SiPdGe (P31m)

SiPdGe was modelled from TiPdGe (P-62m) by replacing Ti by Si.

How was it computed?
Structure relaxed by PBE in the program GPAW. Relaxed separately: the machine-learned potential PET-OMAD-S.

Computing times, on virtual CPUs of a shared server
Method | k-points | One run
PBE (GPAW) | 5×5×8 | 1.7 min on 2 CPUs
r2SCAN (VASP) | 5×5×8 | not given
PET-OMAD-S | n/a | under 1 s on 1 CPU
One run is the wall time to compute the 9-atom cell from scratch, at fixed geometry with those k-points, plus any analysis of its bands, orbitals and charges, which differs between methods.

The density of states is a broadened average over interpolated bands, and can be 20% or more from the value at the Fermi level itself.

Where are the atoms?
The crystal is trigonal (P31m). Its primitive cell in POSCAR format:
SiPdGe
1.0
3.2152 -5.5689 0
3.2152 5.5689 0
0 0 4.2183
Si Ge Pd
3 3 3
Direct
0 0.4092 0.102
0.5908 0.5908 0.102
0.4092 0 0.102
0.3333 0.6667 0.6377
0 0 0.8465
0.6667 0.3333 0.6377
0.744 0 0.3574
0 0.744 0.3574
0.256 0.256 0.3574

What does the calculation predict?
Method | Formation energy (eV/atom) | Volume per atom (Å³) | Bulk modulus (GPa) | Density of states at E_F (states/eV per atom)
PBE | −0.094 | 16.78 | n/a | 0.39
PET-OMAD-S | −0.203 | 16.05 | 109 | n/a

It has no band gap in PBE.

What is known of its stability?
At 0 K, PET-OMAD-S finds no imaginary vibration in a supercell of 72 atoms.